Computed properties of BaNa6As (R-3m)

BaNa6As was modelled from CsNa6Sb (R-3m; itself made from CsK3 by substitution) by replacing Cs by Rb, then replacing Rb by Ba, then replacing Sb by As.

Structure relaxed by r2SCAN in the program VASP. Also run on that structure: LDA (Quantum ESPRESSO). Relaxed separately: PBEsol (VASP).

Computing times, on virtual CPUs of a shared Intel Xeon server
Method | k-points | One run
r2SCAN (VASP) | 8×8×8 | not given
PBEsol (VASP) | 8×8×8 | not given
LDA (Quantum ESPRESSO) | 8×8×8 | 2.7 min on 8 CPUs
LAK (VASP) | 8×8×8 | not given
One run is the wall time to compute the 8-atom cell from scratch, at fixed geometry with those k-points, plus any analysis of its bands, orbitals and charges, which differs between methods.

A machine-learned potential finds that this structure, once disturbed, distorts and gains at least 45 meV per atom. The density of states is a broadened average over interpolated bands, and can be 20% or more from the value at the Fermi level itself.

The crystal is trigonal (R-3m). Its primitive cell in extended XYZ format, in Å:
8
Lattice="-5.2417 0 0 2.6209 -4.5395 0 2.6209 1.5132 11.7323" pbc="T T T"
Na -2.621 -1.513 2.875
Na 0 0 5.073
Na 0 -3.026 3.422
Na 0 -3.026 6.66
Na 2.621 -1.513 8.857
Na 0 0 8.31
As 2.621 -1.513 5.866
Ba 0 0 0

Method | Formation energy (eV/atom) | Volume per atom (Å³) | Density of states at E_F (states/eV per atom)
r2SCAN | −0.155 | 34.90 | 0.47
PBEsol | −0.086 | 34.04 | 0.54
LDA | n/a | n/a | 0.54

It has no band gap in r2SCAN. Local-orbital rev-vdW-DF2 in the program CP2K has no result, as its relaxation didn't settle in 14 steps. The machine-learned potential SevenNet-l3i5 has no result, as it relaxes the parent to another structure.